Relaxed structures: Sc2SeS

The crystal structure of Sc2SeS was changed from R3m to P63/mmc or R-3m. The composition was held, and the atoms and the lattice relaxed within each structure's symmetry.

Sc2SeS (R3m), relaxed in LDA (GPAW):
{"group": "R3m", "cell": {"a": 3.597, "c": 19.02}, "sites": [["S", "3a", 0, 0, 0.5944], ["Sc", "3a", 0, 0, 0.0001], ["Sc", "3a", 0, 0, 0.1854], ["Se", "3a", 0, 0, 0.4247]]}

Sc2SeS (R3m), relaxed in MS-PBEl (VASP):
{"group": "R3m", "cell": {"a": 3.704, "c": 19.557}, "sites": [["S", "3a", 0, 0, 0.4049], ["Sc", "3a", 0, 0, 0.8151], ["Sc", "3a", 0, 0, 0.9996], ["Se", "3a", 0, 0, 0.5758]]}

Sc2SeS (R3m), relaxed in MS2 (GPAW):
{"group": "R3m", "cell": {"a": 3.673, "c": 19.407}, "sites": [["S", "3a", 0, 0, 0.595], ["Sc", "3a", 0, 0, 0.0004], ["Sc", "3a", 0, 0, 0.1849], ["Se", "3a", 0, 0, 0.4244]]}

Sc2SeS (R3m), relaxed in HSE06 (our DFT code):
{"group": "R3m", "cell": {"a": 3.671, "c": 19.307}, "sites": [["S", "3a", 0, 0, 0.4048], ["Sc", "3a", 0, 0, 0.0004], ["Sc", "3a", 0, 0, 0.8144], ["Se", "3a", 0, 0, 0.5757]]}

Sc2SeS (R3m), relaxed in optB88-vdW (CP2K):
{"group": "R3m", "cell": {"a": 3.685, "c": 19.46}, "sites": [["S", "3a", 0, 0, 0.4052], ["Sc", "3a", 0, 0, 0.8146], ["Sc", "3a", 0, 0, 0.9999], ["Se", "3a", 0, 0, 0.5757]]}

Sc2SeS (P63/mmc), relaxed in LDA (GPAW):
{"group": "P6_3/mmc", "cell": {"a": 3.632, "c": 12.386}, "sites": [["S", "2a", 0, 0, 0], ["Sc", "4f", "1/3", "2/3", 0.6103], ["Se", "2c", "1/3", "2/3", 0.25]]}

Sc2SeS (P63/mmc), relaxed in optB88-vdW (CP2K):
{"group": "P6_3/mmc", "cell": {"a": 3.726, "c": 12.633}, "sites": [["S", "2a", 0, 0, 0], ["Sc", "4f", "1/3", "2/3", 0.61], ["Se", "2c", "1/3", "2/3", 0.25]]}

Sc2SeS (R-3m), relaxed in PBEsol (our DFT code):
{"group": "R-3m", "cell": {"a": 3.713, "c": 18.435}, "sites": [["S", "3b", 0, 0, 0.5], ["Sc", "6c", 0, 0, 0.2399], ["Se", "3a", 0, 0, 0]]}

Sc2SeS (R-3m), relaxed in LDA (GPAW):
{"group": "R-3m", "cell": {"a": 3.674, "c": 18.254}, "sites": [["S", "3b", 0, 0, 0.5], ["Sc", "6c", 0, 0, 0.2403], ["Se", "3a", 0, 0, 0]]}

Sc2SeS (R-3m), relaxed in MS-PBEl (VASP):
{"group": "R-3m", "cell": {"a": 3.79, "c": 18.728}, "sites": [["S", "3b", 0, 0, 0.5], ["Sc", "6c", 0, 0, 0.2393], ["Se", "3a", 0, 0, 0]]}

Sc2SeS (R-3m), relaxed in MS2 (GPAW):
{"group": "R-3m", "cell": {"a": 3.756, "c": 18.564}, "sites": [["S", "3b", 0, 0, 0.5], ["Sc", "6c", 0, 0, 0.24], ["Se", "3a", 0, 0, 0]]}

Sc2SeS (R-3m), relaxed in HSE06 (our DFT code):
{"group": "R-3m", "cell": {"a": 3.745, "c": 18.591}, "sites": [["S", "3b", 0, 0, 0.5], ["Sc", "6c", 0, 0, 0.2388], ["Se", "3a", 0, 0, 0]]}

Sc2SeS (R-3m), relaxed in optB88-vdW (CP2K):
{"group": "R-3m", "cell": {"a": 3.767, "c": 18.64}, "sites": [["S", "3b", 0, 0, 0.5], ["Sc", "6c", 0, 0, 0.2397], ["Se", "3a", 0, 0, 0]]}
